Zr2MoCN2 (P3m1)

This crystal was built from Ti2MoCN2 (P3m1; itself made from TiN by substitution) by replacing Ti by Zr.

How was it computed?
The geometry is from PBEsol (VASP, 520 eV cutoff) under symmetry constraints. Values from the machine-learned potential PET-MAD-S 1.6 follow a separate relaxation.

Computing times, on virtual CPUs of a shared server
Method | k-points | One run
PBEsol (VASP) | 14×14×5 | 3.1 min on 1 CPU
LAK (VASP) | 14×14×5 | 14 min on 1 CPU
PET-MAD-S 1.6 | n/a | under 1 s on 1 CPU
One run is the wall time to compute the 6-atom cell from scratch, at fixed geometry with those k-points, plus any analysis of its bands, orbitals and charges, which differs between methods.

The density of states is a broadened average over interpolated bands, and can be 20% or more from the value at the Fermi level itself. The formation energy's elemental references include diamond-cubic C.

Where are the atoms?
data_Zr2MoCN2
_symmetry_space_group_name_H-M 'P3m1'
_symmetry_Int_Tables_number 156
_cell_length_a 3.193
_cell_length_b 3.193
_cell_length_c 7.712
_cell_angle_alpha 90
_cell_angle_beta 90
_cell_angle_gamma 120
loop_
_atom_site_label
_atom_site_fract_x
_atom_site_fract_y
_atom_site_fract_z
C1 0.3333 0.6667 0.1817
N1 0 0 0.4995
N2 0.6667 0.3333 0.8286
Zr1 0 0 0.0093
Zr2 0.3333 0.6667 0.6552
Mo1 0.6667 0.3333 0.3258

What does the calculation predict?
Method | Formation energy (eV/atom) | Volume per atom (Å³) | Bulk modulus (GPa) | Density of states at E_F (states/eV per atom)
PBEsol | −1.212 | 11.35 | n/a | 0.40
PET-MAD-S 1.6 | −1.243 | 11.69 | 245 | n/a

It has no band gap in PBEsol, and the states at the Fermi level are mainly Mo d and Zr d.

What is known of its stability?
At 0 K, PET-MAD-S 1.6 finds it unstable, with imaginary vibration in a supercell of 24 atoms (down to 168i cm⁻¹).